Relaxed structures: BeZn2SeTe2

In BeZn2SeTe2, a fraction x of the Te atoms was replaced by S. Every composition used one cell of 12 atoms with 4 of these sites, and the atoms and the lattice relaxed.

Be2Zn4Se2Te3S (Cm), relaxed in PBEsol (our DFT code):
{"group": "Cm", "cell": {"a": 20.709, "b": 4.001, "c": 6.923, "beta": 109.44}, "sites": [["Be", "2a", 0.089, 0.5, 0.2545], ["Be", "2a", 0.0915, 0, 0.7614], ["S", "2a", 0.3715, 0, 0.369], ["Se", "2a", 0.2034, 0.5, 0.3652], ["Se", "2a", 0.2037, 0, 0.8756], ["Te", "2a", 0.049, 0, 0.3869], ["Te", "2a", 0.0494, 0.5, 0.8802], ["Te", "2a", 0.3714, 0.5, 0.8724], ["Zn", "2a", 0.2398, 0.5, 0.7378], ["Zn", "2a", 0.2509, 0, 0.2533], ["Zn", "2a", 0.4141, 0.5, 0.2701], ["Zn", "2a", 0.4164, 0, 0.7236]]}

Be2Zn4Se2Te3S (Cm), relaxed in r2SCAN (our DFT code):
{"group": "Cm", "cell": {"a": 20.864, "b": 4.031, "c": 6.974, "beta": 109.44}, "sites": [["Be", "2a", 0.4083, 0.5, 0.2385], ["Be", "2a", 0.4106, 0, 0.7453], ["S", "2a", 0.1286, 0.5, 0.6306], ["Se", "2a", 0.2963, 0.5, 0.1247], ["Se", "2a", 0.2964, 0, 0.6343], ["Te", "2a", 0.1287, 0, 0.1278], ["Te", "2a", 0.4507, 0, 0.12], ["Te", "2a", 0.4512, 0.5, 0.6136], ["Zn", "2a", 0.0837, 0.5, 0.2759], ["Zn", "2a", 0.0861, 0, 0.7304], ["Zn", "2a", 0.2492, 0.5, 0.747], ["Zn", "2a", 0.2601, 0, 0.2619]]}

BeZn2SeTeS (Cm), relaxed in r2SCAN (our DFT code):
{"group": "Cm", "cell": {"a": 20.449, "b": 3.945, "c": 6.8, "beta": 109.28}, "sites": [["Be", "2a", 0.0845, 0.5, 0.2205], ["Be", "2a", 0.0859, 0, 0.7771], ["S", "2a", 0.0511, 0.5, 0.8818], ["S", "2a", 0.3745, 0, 0.3808], ["Se", "2a", 0.2002, 0, 0.8779], ["Se", "2a", 0.2007, 0.5, 0.3564], ["Te", "2a", 0.0481, 0, 0.3822], ["Te", "2a", 0.3721, 0.5, 0.8682], ["Zn", "2a", 0.2371, 0.5, 0.7325], ["Zn", "2a", 0.2536, 0, 0.2601], ["Zn", "2a", 0.4134, 0.5, 0.2685], ["Zn", "2a", 0.4288, 0, 0.7438]]}

BeZn2SeTeS (Cm), relaxed in SOGGA11 (VASP):
{"group": "Cm", "cell": {"a": 20.592, "b": 3.953, "c": 6.795, "beta": 109.06}, "sites": [["Be", "2a", 0.4148, 0.5, 0.2225], ["Be", "2a", 0.4164, 0, 0.7816], ["S", "2a", 0.1243, 0.5, 0.6176], ["S", "2a", 0.4469, 0, 0.1181], ["Se", "2a", 0.301, 0.5, 0.1183], ["Se", "2a", 0.3015, 0, 0.6478], ["Te", "2a", 0.1297, 0, 0.1374], ["Te", "2a", 0.4508, 0.5, 0.617], ["Zn", "2a", 0.0684, 0.5, 0.2525], ["Zn", "2a", 0.0862, 0, 0.7339], ["Zn", "2a", 0.2446, 0.5, 0.7337], ["Zn", "2a", 0.2653, 0, 0.2695]]}

Be2Zn4Se2TeS3 (Cm), relaxed in PBEsol (our DFT code):
{"group": "Cm", "cell": {"a": 19.887, "b": 3.826, "c": 6.617, "beta": 109.41}, "sites": [["Be", "2a", 0.0835, 0.5, 0.275], ["Be", "2a", 0.0849, 0, 0.7232], ["S", "2a", 0.0477, 0, 0.3814], ["S", "2a", 0.3738, 0, 0.3687], ["S", "2a", 0.3752, 0.5, 0.881], ["Se", "2a", 0.202, 0.5, 0.3745], ["Se", "2a", 0.2025, 0, 0.8643], ["Te", "2a", 0.0466, 0.5, 0.879], ["Zn", "2a", 0.2494, 0, 0.2473], ["Zn", "2a", 0.2537, 0.5, 0.7574], ["Zn", "2a", 0.4098, 0, 0.7408], ["Zn", "2a", 0.4206, 0.5, 0.2574]]}

Be2Zn4Se2TeS3 (Cm), relaxed in r2SCAN (our DFT code):
{"group": "Cm", "cell": {"a": 20.021, "b": 3.852, "c": 6.661, "beta": 109.41}, "sites": [["Be", "2a", 0.4148, 0.5, 0.2762], ["Be", "2a", 0.4159, 0, 0.7252], ["S", "2a", 0.1252, 0, 0.1195], ["S", "2a", 0.1262, 0.5, 0.6312], ["S", "2a", 0.4522, 0.5, 0.618], ["Se", "2a", 0.2972, 0.5, 0.1353], ["Se", "2a", 0.2977, 0, 0.6255], ["Te", "2a", 0.4538, 0, 0.1216], ["Zn", "2a", 0.0795, 0, 0.7429], ["Zn", "2a", 0.0903, 0.5, 0.259], ["Zn", "2a", 0.2466, 0, 0.243], ["Zn", "2a", 0.2505, 0.5, 0.7527]]}

BeZn2SeS2 (P3m1), relaxed in HSE06 (our DFT code):
{"group": "P3m1", "cell": {"a": 3.767, "c": 9.314}, "sites": [["Be", "1a", 0, 0, 0.1592], ["S", "1b", "1/3", "2/3", 0.7529], ["S", "1c", "2/3", "1/3", 0.0947], ["Se", "1a", 0, 0, 0.3969], ["Zn", "1b", "1/3", "2/3", 0.5035], ["Zn", "1c", "2/3", "1/3", 0.8428]]}
